Crystal record: Ce4SbZnGa4 (P4/m)

Ce4SbZnGa4 was built from Ce4SnZnGe4 (P4/m; itself made from Ce2InGe2 by substitution) by replacing Sn by Sb, then replacing Ge by Ga.

PBEsol: plane-wave DFT (VASP), gave the structure
PET-OMat-S: machine-learned potential, relaxed for itself

Computing times, on virtual CPUs of a shared server
Method | k-points | One run
PBEsol (VASP) | 4×4×7 | 3.9 min on 16 CPUs
PET-OMat-S | n/a | under 1 s on 1 CPU
One run is the wall time to compute the 10-atom cell from scratch, at fixed geometry with those k-points, plus any analysis of its bands, orbitals and charges, which differs between methods.

The density of states is a broadened average over interpolated bands, and can be 20% or more from the value at the Fermi level itself. The orbitals' densities at the program's own Fermi level add up to more than the PBEsol density of states. Two such values in three are over 10% too low, and some by half. The spins were started parallel, and another order may lie lower.

{"space_group": "P4/m (No. 83)", "abc_angstrom": [7.042, 7.042, 4.509], "angles": [90, 90, 90], "sites": [["Zn", "1a", 0, 0, 0], ["Ga", "4j", 0.3526, 0.111, 0], ["Sb", "1c", 0.5, 0.5, 0], ["Ce", "4k", 0.1758, 0.3379, 0.5]]}

At 0 K, PET-OMat-S finds no imaginary vibration in a supercell of 80 atoms.

Property | PBEsol | PET-OMat-S
Formation energy (eV/atom) | −0.482 | −0.525
Spin moment per atom (μB) | 0.17 | n/a
Volume per atom (Å³) | 22.36 | 23.76
Bulk modulus (GPa) | n/a | 56
Density of states at E_F (states/eV per atom) | 2.18 | n/a

It has no band gap in PBEsol, and the states at the Fermi level are mainly Ce f. PBEsol in the program GPAW has no result, as it didn't converge within the allowed steps. LDA in the program GPAW has no result, as it didn't converge within the allowed steps.